Trigonal CuZrN2 from first principles

CuZrN2 was built from ZnZrN2 (P3m1) by replacing Zn by Cu.

We optimised the atoms and lattice with plane-wave r2SCAN in our DFT code, keeping the symmetry. We then ran RPA@r2SCAN (VASP) on the result. For comparison we relaxed it with the hybrid HSE06 (our DFT code) and PBEsol (our DFT code).

Computing times, on virtual CPUs of a shared AMD EPYC server
Method | k-points | One run
r2SCAN (our DFT code) | 13×13×7 | 42 s on 1 CPU
r2SCAN (GPAW) | 13×13×7 | not given
PBEsol (our DFT code) | 13×13×7 | 24 s on 1 CPU
rSCAN (Quantum ESPRESSO) | 13×13×7 | not given
HSE06 (our DFT code) | 12×12×7 | 57 s on 4 CPUs
RPA@r2SCAN (VASP) | n/a | not given
One run is the wall time to compute the 4-atom cell from scratch, at fixed geometry with those k-points, plus any analysis of its bands, orbitals and charges, which differs between methods. The RPA's time for a cell covers about twenty starts of its program, on the primitive cell and several k-meshes, which count as one run.

The RPA's numerical error is about 5 meV per atom in a crystal with a clear gap and 15 in one without, or at times three times that, so it doesn't resolve smaller differences. HSE06 tends to make a metal's bands too wide and its moments too large, so a GGA is often nearer to measurement. The density of states is a broadened average over interpolated bands, and can be 20% or more from the value at the Fermi level itself.

The crystal is trigonal (P3m1). Its primitive cell in POSCAR format:
CuZrN2
1.0
3.2693 0 0
-1.6346 2.8313 0
0 0 5.1586
N Cu Zr
2 1 1
Direct
0 0 0.6351
0.6667 0.3333 0.181
0 0 0.0082
0.3333 0.6667 0.4458

Property | Method and value
Formation energy (eV/atom) | r2SCAN gives −0.695, HSE06 gives −0.471, PBEsol gives −0.644, RPA@r2SCAN gives −0.557
Volume per atom (Å³) | r2SCAN gives 11.94, HSE06 gives 11.95, PBEsol gives 11.67
Bulk modulus (GPa) | r2SCAN gives 193, HSE06 gives 185, PBEsol gives 199
Density of states at E_F (states/eV per atom) | r2SCAN gives 0.94, HSE06 gives 0.65, PBEsol gives 0.93
Shear modulus (GPa) | r2SCAN gives 69, HSE06 gives 43, PBEsol gives 71
Debye temperature from elasticity (K) | r2SCAN gives 481, HSE06 gives 383, PBEsol gives 487
Highest phonon at Γ (cm⁻¹) | HSE06 gives 630, PBEsol gives 633

It has no band gap in r2SCAN, and the states at the Fermi level are mainly N p and Cu d. It has none in HSE06 either.

At 0 K, PBEsol finds no imaginary vibration at the zone centre.